Relaxed structures: Li2Sr2CTe

A uniaxial stress strained Li2Sr2CTe along [100]. Positive strain is tensile. Indices refer to the conventional cell of the ordered crystal (Pmn21). The atoms and the rest of the lattice relaxed, so that the only stress is the imposed one.

Li2Sr2CTe (Pmn21), -1.6% uniaxial strain along [100], relaxed in PBEsol (GPAW):
{"group": "Pmn2_1", "cell": {"a": 4.044, "b": 7.53, "c": 8.524}, "sites": [["C", "2a", 0, 0.0202, 0.4131], ["Li", "2a", 0, 0.3147, 0.4435], ["Li", "2a", 0, 0.9003, 0.0264], ["Sr", "2a", 0, 0.2214, 0.823], ["Sr", "2a", 0, 0.8197, 0.6852], ["Te", "2a", 0, 0.5205, 0.1088]]}

Li2Sr2CTe (Pmn21), -0.8% uniaxial strain along [100], relaxed in PBEsol (GPAW):
{"group": "Pmn2_1", "cell": {"a": 4.077, "b": 7.522, "c": 8.491}, "sites": [["C", "2a", 0, 0.0192, 0.4138], ["Li", "2a", 0, 0.3133, 0.4433], ["Li", "2a", 0, 0.9011, 0.0283], ["Sr", "2a", 0, 0.2208, 0.8222], ["Sr", "2a", 0, 0.8178, 0.6848], ["Te", "2a", 0, 0.5216, 0.1076]]}

Li2Sr2CTe (Pmn21), +0.8% uniaxial strain along [100], relaxed in PBEsol (GPAW):
{"group": "Pmn2_1", "cell": {"a": 4.143, "b": 7.507, "c": 8.412}, "sites": [["C", "2a", 0, 0.0174, 0.4145], ["Li", "2a", 0, 0.3113, 0.4422], ["Li", "2a", 0, 0.9026, 0.0327], ["Sr", "2a", 0, 0.2196, 0.8206], ["Sr", "2a", 0, 0.8142, 0.6842], ["Te", "2a", 0, 0.5233, 0.1059]]}

Li2Sr2CTe (Pmn21), +1.6% uniaxial strain along [100], relaxed in PBEsol (GPAW):
{"group": "Pmn2_1", "cell": {"a": 4.175, "b": 7.501, "c": 8.369}, "sites": [["C", "2a", 0, 0.0165, 0.4146], ["Li", "2a", 0, 0.3103, 0.4415], ["Li", "2a", 0, 0.9035, 0.0352], ["Sr", "2a", 0, 0.2189, 0.8198], ["Sr", "2a", 0, 0.8124, 0.6839], ["Te", "2a", 0, 0.5243, 0.1049]]}

Li2Sr2CTe (Pmn21), +1.6% uniaxial strain along [100], other dimensions held, relaxed in PBEsol (GPAW):
{"group": "Pmn2_1", "cell": {"a": 4.175, "b": 7.515, "c": 8.452}, "sites": [["C", "2a", 0, 0.0152, 0.4164], ["Li", "2a", 0, 0.3079, 0.4434], ["Li", "2a", 0, 0.9037, 0.0327], ["Sr", "2a", 0, 0.2195, 0.8203], ["Sr", "2a", 0, 0.8122, 0.6829], ["Te", "2a", 0, 0.5245, 0.1044]]}
